Relaxed structures: Ga6AlSn

One point defect at a time was put into Ga6AlSn: Ga vacancy (next to 4 Al and 8 Ga); Ga-on-Sn antisite. The perfect cell has 32 atoms. Its lattice was held, and the atoms relaxed.

Ga6AlSn (P4/mmm), relaxed in PBEsol (our DFT code):
{"group": "P4/mmm", "cell": {"a": 4.129, "c": 8.79}, "sites": [["Al", "1c", 0.5, 0.5, 0], ["Ga", "1a", 0, 0, 0], ["Ga", "1b", 0, 0, 0.5], ["Ga", "4i", 0, 0.5, 0.2315], ["Sn", "1d", 0.5, 0.5, 0.5]]}

Ga6AlSn (P4/mmm), relaxed in LDA (CP2K):
{"group": "P4/mmm", "cell": {"a": 4.092, "c": 8.773}, "sites": [["Al", "1c", 0.5, 0.5, 0], ["Ga", "1a", 0, 0, 0], ["Ga", "1b", 0, 0, 0.5], ["Ga", "4i", 0, 0.5, 0.2305], ["Sn", "1d", 0.5, 0.5, 0.5]]}

A neutral Ga vacancy (next to 4 Al and 8 Ga) in Ga6AlSn (P4/mmm), 32-atom cell, relaxed in PBEsol (our DFT code) (doubtful):
{"group": "I4/mmm", "cell": {"a": 8.258, "c": 17.579}, "sites": [["Al", "8h", 0.2456, 0.2456, 0.5], ["Ga", "2b", 0, 0, 0.5], ["Ga", "4c", 0, 0.5, 0], ["Ga", "4d", 0, 0.5, 0.25], ["Ga", "4e", 0, 0, 0.2267], ["Ga", "16n", 0, 0.2402, 0.106], ["Ga", "16n", 0, 0.2519, 0.381], ["Sn", "8f", 0.25, 0.25, 0.25]]}

A neutral Ga vacancy (next to 4 Al and 8 Ga) in Ga6AlSn (P4/mmm), 32-atom cell, relaxed in LDA (CP2K):
{"group": "I4/mmm", "cell": {"a": 8.183, "c": 17.546}, "sites": [["Al", "8h", 0.2441, 0.2441, 0.5], ["Ga", "2b", 0, 0, 0.5], ["Ga", "4c", 0, 0.5, 0], ["Ga", "4d", 0, 0.5, 0.25], ["Ga", "4e", 0, 0, 0.2206], ["Ga", "16n", 0, 0.2402, 0.1036], ["Ga", "16n", 0, 0.2509, 0.3804], ["Sn", "8f", 0.25, 0.25, 0.25]]}

A neutral Ga-on-Sn antisite in Ga6AlSn (P4/mmm), 32-atom cell, relaxed in PBEsol (our DFT code):
{"group": "I4/mmm", "cell": {"a": 8.258, "c": 17.579}, "sites": [["Al", "4d", 0, 0.5, 0.25], ["Al", "4e", 0, 0, 0.2497], ["Ga", "2b", 0, 0, 0.5], ["Ga", "8f", 0.25, 0.25, 0.25], ["Ga", "8h", 0.2386, 0.2386, 0.5], ["Ga", "16n", 0, 0.2459, 0.368], ["Ga", "16n", 0, 0.2504, 0.1336], ["Sn", "2a", 0, 0, 0], ["Sn", "4c", 0, 0.5, 0]]}

A neutral Ga-on-Sn antisite in Ga6AlSn (P4/mmm), 32-atom cell, relaxed in LDA (CP2K):
{"group": "I4/mmm", "cell": {"a": 8.183, "c": 17.546}, "sites": [["Al", "4d", 0, 0.5, 0.25], ["Al", "4e", 0, 0, 0.2511], ["Ga", "2b", 0, 0, 0.5], ["Ga", "8f", 0.25, 0.25, 0.25], ["Ga", "8h", 0.2377, 0.2377, 0.5], ["Ga", "16n", 0, 0.2462, 0.3682], ["Ga", "16n", 0, 0.2498, 0.1349], ["Sn", "2a", 0, 0, 0], ["Sn", "4c", 0, 0.5, 0]]}
